Relaxed structures: VS2

A uniaxial stress strained a sheet of VS2 in its plane, at right angles to a shortest lattice vector. Positive strain is tensile. The atoms and the rest of the lattice relaxed, so that the only stress is the imposed one.

A sheet of VS2, relaxed in LDA (GPAW):
3
Lattice="0 3.0889 0 -2.675 -1.5444 0 0 0 15.9333" pbc="T T F"
S -0.892 1.544 6.5
V 0 0 7.967
S -1.783 0 9.434

A sheet of VS2, +0.75% uniaxial strain in its plane, at right angles to a shortest lattice vector, relaxed in LDA (GPAW):
3
Lattice="0 3.086 0 -2.6952 -1.543 0 0 0 15.9333" pbc="T T F"
S -0.902 1.543 6.504
V 0 0 7.967
S -1.793 0 9.43

A sheet of VS2, +1.5% uniaxial strain in its plane, at right angles to a shortest lattice vector, relaxed in LDA (GPAW):
3
Lattice="0 3.0832 0 -2.7153 -1.5416 0 0 0 15.9333" pbc="T T F"
S -0.912 1.542 6.508
V 0 0 7.967
S -1.804 0 9.426

A sheet of VS2, +3% uniaxial strain in its plane, at right angles to a shortest lattice vector, relaxed in LDA (GPAW):
3
Lattice="0 3.0777 0 -2.7554 -1.5388 0 0 0 15.9333" pbc="T T F"
S -0.931 1.539 6.515
V 0 0 7.967
S -1.824 0 9.418

A sheet of VS2, +3% uniaxial strain in its plane, at right angles to a shortest lattice vector, other dimensions held, relaxed in LDA (GPAW):
3
Lattice="0 3.089 0 -2.7554 -1.5445 0 0 0 15.9333" pbc="T T F"
S -0.93 1.544 6.518
V 0 0 7.967
S -1.826 0 9.416
